Relaxed structures: SnO

In SnO, one O atom in 16 was replaced by N, F or Cl. All runs used one cell of 32 atoms, in which the atoms and the lattice relaxed.

N substituting for O in SnO (P4/nmm), 1 in 16, relaxed in PBE+D3(BJ) (VASP):
{"group": "I-42m", "cell": {"a": 10.803, "c": 9.47}, "sites": [["N", "2b", 0, 0, 0.5], ["O", "2a", 0, 0, 0], ["O", "4c", 0, 0.5, 0], ["O", "8f", 0, 0.2504, 0], ["O", "8g", 0, 0.2548, 0.5], ["O", "8i", 0.2495, 0.2495, 0.4979], ["Sn", "8i", 0.1211, 0.1211, 0.6209], ["Sn", "8i", 0.126, 0.126, 0.1222], ["Sn", "16j", 0.1246, 0.375, 0.3765]]}

F substituting for O in SnO (P4/nmm), 1 in 16, relaxed in PBE+D3(BJ) (VASP):
{"group": "I-42m", "cell": {"a": 10.854, "c": 9.369}, "sites": [["F", "2b", 0, 0, 0.5], ["O", "2a", 0, 0, 0], ["O", "4c", 0, 0.5, 0], ["O", "8f", 0, 0.2501, 0], ["O", "8g", 0, 0.2464, 0.5], ["O", "8i", 0.2485, 0.2485, 0.0011], ["Sn", "8i", 0.1234, 0.1234, 0.1268], ["Sn", "8i", 0.1343, 0.1343, 0.6307], ["Sn", "16j", 0.1245, 0.3751, 0.8751]]}

Cl substituting for O in SnO (P4/nmm), 1 in 16, relaxed in PBE+D3(BJ) (VASP):
{"group": "I-42m", "cell": {"a": 11.006, "c": 9.362}, "sites": [["Cl", "2b", 0, 0, 0.5], ["O", "2a", 0, 0, 0], ["O", "4c", 0, 0.5, 0], ["O", "8f", 0, 0.2507, 0], ["O", "8g", 0, 0.2564, 0.5], ["O", "8i", 0.246, 0.246, 0.9974], ["Sn", "8i", 0.1227, 0.1227, 0.1247], ["Sn", "8i", 0.147, 0.147, 0.6393], ["Sn", "16j", 0.1221, 0.3766, 0.3763]]}
